Relaxed structures: YSc2N3

Films of YSc2N3 with (001) faces were cut to different thicknesses. Each has the bulk's composition, and bare surfaces. Indices refer to the conventional cell of the ordered crystal (Immm). On the cubic axes of the simpler crystal in which Sc and Y aren't told apart, (001) is of the type {110}. The in-plane lattice was held at the bulk's, and all atoms relaxed.

The (001) surface of YSc2N3 (Immm), 4.9 Å film, relaxed in PBEsol:
6
Lattice="4.6267 0 0 0 3.2473 0 0 0 16.4395" pbc="T T F"
N 2.313 0 6.598
Sc 0 0 6.7
N 0 1.624 8.22
Y 2.313 1.624 8.22
Sc 0 0 9.739
N 2.313 0 9.842

The (001) surface of YSc2N3 (Immm), 9.8 Å film, relaxed in PBEsol:
12
Lattice="4.6267 0 0 0 3.2473 0 0 0 21.3237" pbc="T T F"
N 2.313 0 6.637
Sc 0 0 6.714
N 0 1.624 8.069
Y 2.313 1.624 8.126
Sc 0 0 9.924
N 2.313 0 10.017
N 0 1.624 11.307
Sc 2.313 1.624 11.4
Y 0 0 13.197
N 2.313 0 13.255
Sc 2.313 1.624 14.609
N 0 1.624 14.687

The (001) surface of YSc2N3 (Immm), 14.7 Å film, relaxed in PBEsol:
18
Lattice="4.6267 0 0 0 3.2473 0 0 0 26.208" pbc="T T F"
N 2.313 0 6.624
Sc 0 0 6.717
N 0 1.624 8.091
Y 2.313 1.624 8.147
Sc 0 0 9.903
N 2.313 0 9.969
N 0 1.624 11.357
Sc 2.313 1.624 11.443
Y 0 0 13.104
N 2.313 0 13.104
Sc 2.313 1.624 14.765
N 0 1.624 14.851
N 2.313 0 16.239
Sc 0 0 16.305
N 0 1.624 18.117
Y 2.313 1.624 18.061
Sc 0 0 19.491
N 2.313 0 19.584

The (001) surface of YSc2N3 (Immm), 19.5 Å film, relaxed in PBEsol:
24
Lattice="4.6267 0 0 0 3.2473 0 0 0 31.0922" pbc="T T F"
N 2.313 0 6.629
Sc 0 0 6.717
N 0 1.624 8.084
Y 2.313 1.624 8.146
Sc 0 0 9.911
N 2.313 0 9.981
N 0 1.624 11.342
Sc 2.313 1.624 11.439
Y 0 0 13.126
N 2.313 0 13.13
Sc 2.313 1.624 14.734
N 0 1.624 14.804
N 2.313 0 16.288
Sc 0 0 16.359
N 0 1.624 17.962
Y 2.313 1.624 17.967
Sc 0 0 19.654
N 2.313 0 19.75
N 0 1.624 21.111
Sc 2.313 1.624 21.182
Y 0 0 22.946
N 2.313 0 23.008
Sc 2.313 1.624 24.375
N 0 1.624 24.463
